Computed properties of NbMnCo3Cu3 (P-4m2)

NbMnCo3Cu3 was modelled from MoFeCo3Cu3 (P-4m2; itself made from MnNi3 by substitution) by replacing Mo by Nb, then replacing Fe by Mn.

The geometry is from PBEsol (GPAW, 650 eV cutoff) under symmetry constraints. Values from the machine-learned potential SevenNet-l3i5 follow a separate relaxation.

Computing times, on virtual CPUs of a shared server
Method | k-points | One run
PBEsol (GPAW) | 11×11×5 | 2.9 min on 8 CPUs
SevenNet-l3i5 | n/a | under 1 s on 1 CPU
One run is the wall time to compute the 8-atom cell from scratch, at fixed geometry with those k-points, plus any analysis of its bands, orbitals and charges, which differs between methods.

The density of states is a broadened average over interpolated bands, and can be 20% or more from the value at the Fermi level itself. The orbitals' densities at the program's own Fermi level add up to more than the PBEsol density of states. Two such values in three are over 10% too low, and some by half. The formation energy's elemental references include antiferromagnetic fcc Mn. The spins were started parallel, and another order may lie lower.

The crystal is tetragonal (P-4m2). Its primitive cell in extended XYZ format, in Å:
8
Lattice="0 2.5431 -2.5431 0 2.5431 2.5431 7.2599 0 0" pbc="T T T"
Mn 0 0 0
Co 1.812 1.272 -1.272
Co 3.63 2.543 0
Co 5.448 1.272 1.272
Cu 0 2.543 0
Cu 1.746 1.272 1.272
Cu 5.513 1.272 -1.272
Nb 3.63 0 0

Property | PBEsol | SevenNet-l3i5
Formation energy (eV/atom) | 0.042 | 0.038
Spin moment per atom (μB) | 0.63 | n/a
Volume per atom (Å³) | 11.74 | 12.15
Bulk modulus (GPa) | n/a | 124
Density of states at E_F (states/eV per atom) | 0.49 | n/a

It has no band gap in PBEsol, and the states at the Fermi level are mainly Co d.

At 0 K, SevenNet-l3i5 finds no imaginary vibration in a supercell of 32 atoms. In PBEsol it is unstable against its elements.